Relaxed structures: Nb2WVS8

In Nb2WVS8, every W atom was replaced by Mo or Sn. Each began in the structure of Nb2WVS8, and the atoms and the lattice relaxed within its symmetry.

Nb2WVS8 (Pmm2), spin-polarized, relaxed in r2SCAN+D3(BJ)-ATM:
{"group": "Pmm2", "cell": {"a": 3.266, "b": 12.299, "c": 5.654}, "sites": [["Nb", "1a", 0, 0, 0.3273], ["Nb", "1b", 0, 0.5, 0.6653], ["S", "2g", 0, 0.1238, 0.6731], ["S", "2g", 0, 0.3779, 0.3243], ["S", "2h", 0.5, 0.1276, 0.1624], ["S", "2h", 0.5, 0.3744, 0.8409], ["V", "1d", 0.5, 0.5, 0.1658], ["W", "1c", 0.5, 0, 0.8402]]}

Nb2MoVS8 (Pmm2), spin-polarized, relaxed in rVV10:
{"group": "Pmm2", "cell": {"a": 3.305, "b": 12.211, "c": 5.724}, "sites": [["Mo", "1c", 0.5, 0, 0.8369], ["Nb", "1a", 0, 0, 0.3302], ["Nb", "1b", 0, 0.5, 0.6657], ["S", "2g", 0, 0.1269, 0.6724], ["S", "2g", 0, 0.376, 0.3236], ["S", "2h", 0.5, 0.1294, 0.1633], ["S", "2h", 0.5, 0.3723, 0.8418], ["V", "1d", 0.5, 0.5, 0.1649]]}

Nb2MoVS8 (Pmm2), spin-polarized, relaxed in r2SCAN+D3(BJ)-ATM:
{"group": "Pmm2", "cell": {"a": 3.271, "b": 12.265, "c": 5.656}, "sites": [["Mo", "1c", 0.5, 0, 0.8378], ["Nb", "1a", 0, 0, 0.3288], ["Nb", "1b", 0, 0.5, 0.6657], ["S", "2g", 0, 0.1242, 0.6725], ["S", "2g", 0, 0.3777, 0.3244], ["S", "2h", 0.5, 0.1272, 0.163], ["S", "2h", 0.5, 0.3741, 0.841], ["V", "1d", 0.5, 0.5, 0.1659]]}

Nb2SnVS8 (Pmm2), spin-polarized, unstable to distortion according to a learned potential, relaxed in rVV10:
{"group": "Pmm2", "cell": {"a": 3.428, "b": 12.136, "c": 5.967}, "sites": [["Nb", "1a", 0, 0, 0.3297], ["Nb", "1b", 0, 0.5, 0.668], ["S", "2g", 0, 0.1348, 0.6427], ["S", "2g", 0, 0.3781, 0.3277], ["S", "2h", 0.5, 0.1325, 0.187], ["S", "2h", 0.5, 0.3745, 0.8442], ["Sn", "1c", 0.5, 0, 0.8308], ["V", "1d", 0.5, 0.5, 0.1682]]}

Nb2SnVS8 (Pmm2), spin-polarized, unstable to distortion according to a learned potential, relaxed in r2SCAN+D3(BJ)-ATM:
{"group": "Pmm2", "cell": {"a": 3.383, "b": 12.289, "c": 5.883}, "sites": [["Nb", "1a", 0, 0, 0.3279], ["Nb", "1b", 0, 0.5, 0.6675], ["S", "2g", 0, 0.1303, 0.6479], ["S", "2g", 0, 0.38, 0.3299], ["S", "2h", 0.5, 0.1288, 0.1823], ["S", "2h", 0.5, 0.377, 0.8427], ["Sn", "1c", 0.5, 0, 0.8292], ["V", "1d", 0.5, 0.5, 0.1699]]}
